Relaxed structures: SmCoSi

Hydrostatic pressure was applied to SmCoSi. The atoms and the lattice relaxed at each pressure.

SmCoSi (P4/nmm), at 3 GPa, spin-polarized, relaxed in PBEsol (VASP):
{"group": "P4/nmm", "origin": 2, "cell": {"a": 3.846, "c": 6.88}, "sites": [["Co", "2a", 0.25, 0.75, 0], ["Si", "2c", 0.25, 0.25, 0.1733], ["Sm", "2c", 0.25, 0.25, 0.6586]]}

SmCoSi (P4/nmm), at 3 GPa, spin-polarized, relaxed in r2SCAN (VASP):
{"group": "P4/nmm", "origin": 2, "cell": {"a": 3.871, "c": 7.184}, "sites": [["Co", "2a", 0.25, 0.75, 0], ["Si", "2c", 0.25, 0.25, 0.163], ["Sm", "2c", 0.25, 0.25, 0.6634]]}

SmCoSi (P4/nmm), at 6 GPa, spin-polarized, relaxed in PBEsol (VASP):
{"group": "P4/nmm", "origin": 2, "cell": {"a": 3.816, "c": 6.768}, "sites": [["Co", "2a", 0.25, 0.75, 0], ["Si", "2c", 0.25, 0.25, 0.1764], ["Sm", "2c", 0.25, 0.25, 0.6547]]}

SmCoSi (P4/nmm), at 6 GPa, spin-polarized, relaxed in r2SCAN (VASP):
{"group": "P4/nmm", "origin": 2, "cell": {"a": 3.845, "c": 7.012}, "sites": [["Co", "2a", 0.25, 0.75, 0], ["Si", "2c", 0.25, 0.25, 0.1677], ["Sm", "2c", 0.25, 0.25, 0.6588]]}

SmCoSi (P4/nmm), at 9 GPa, spin-polarized, relaxed in PBEsol (VASP):
{"group": "P4/nmm", "origin": 2, "cell": {"a": 3.787, "c": 6.686}, "sites": [["Co", "2a", 0.25, 0.75, 0], ["Si", "2c", 0.25, 0.25, 0.1788], ["Sm", "2c", 0.25, 0.25, 0.6514]]}
